Crystal record: Ti4CdAg (P4/mmm)

Ti4CdAg was derived from Ti4AuAg (P4/mmm) by replacing Au by Cd.

PBEsol: plane-wave DFT, gave the structure
MACE-MPA-0: machine-learned potential, relaxed for itself

Computing times, on virtual CPUs of a shared AMD EPYC server
Method | k-points | One run
PBEsol | 13×13×4 | 38 s on 1 CPU
r2SCAN | 13×13×4 | 43 s on 1 CPU
HSE06 | 11×11×3 | 40 s on 4 CPUs
HISS | 11×11×3 | 36 s on 4 CPUs
MACE-MPA-0 | n/a | under 1 s on 1 CPU
PBEsol+DMFT (w2dynamics) | 14×14×4 | not given
One run is the wall time to compute the 6-atom cell from scratch, at fixed geometry with those k-points, plus any analysis of its bands, orbitals and charges, which differs between methods. DMFT's k-points and times are for primitive cells, which can have fewer atoms, and one run covers its bands and all the iterations of its loop.

The plasma energy is the unscreened one, from the bands' slopes on the Fermi surface, which was sampled on a fine grid of its own, and not on the k-mesh. It is not the plasmon's energy, which is shifted by transitions between bands. Among metals that have been measured, Drude fits to optical data mostly come within 10% of such values for simple and noble metals. They are up to about 40% lower for transition metals and their compounds, and lower still for strongly correlated ones. The mean over directions is a root mean square. The resistivity is only the part that phonons cause in a perfect, ordered crystal, by the Boltzmann equation with harmonic phonons and no thermal expansion. In tests, half of 74 compounds measured 1.1 to 2 times r2SCAN's value, or 1.2 to 2.1 times PBEsol's, in part from their defects. A quarter measured more, carbides often several times as much, and a few about a third less than was computed. The mean over directions is the inverse of the mean conductivity, and is near a polycrystal's value.

The crystal is tetragonal (P4/mmm). Its primitive cell in extended XYZ format, in Å:
6
Lattice="2.8452 0 0 0 2.8452 0 0 0 12.6877" pbc="T T T"
Ti 0 0 4.009
Ti 0 0 8.679
Ti 1.423 1.423 2.092
Ti 1.423 1.423 10.596
Ag 0 0 0
Cd 1.423 1.423 6.344

Property | PBEsol | MACE-MPA-0
Formation energy (eV/atom) | −0.089 | −0.070
Volume per atom (Å³) | 17.12 | 17.77
Resistivity from phonons at 300 K (mean over directions), in μΩ cm | 43.9 | n/a
Drude plasma energy (mean over directions), in eV | 3.17 | n/a

It has no band gap in PBEsol, and the states at the Fermi level are mainly Ti d. It has none in HSE06 or HISS either. Dynamical mean-field theory (PBEsol+DMFT in w2dynamics; U = 3.7 eV and J = 0.57 eV on Ti d) describes the paramagnet at 600 K. Such results depend on U and J. The paramagnet is a Fermi liquid. It has a mass enhancement of 1.2 and no large unscreened d moment.

At 0 K, PBEsol finds no imaginary vibration in a supercell of 300 atoms.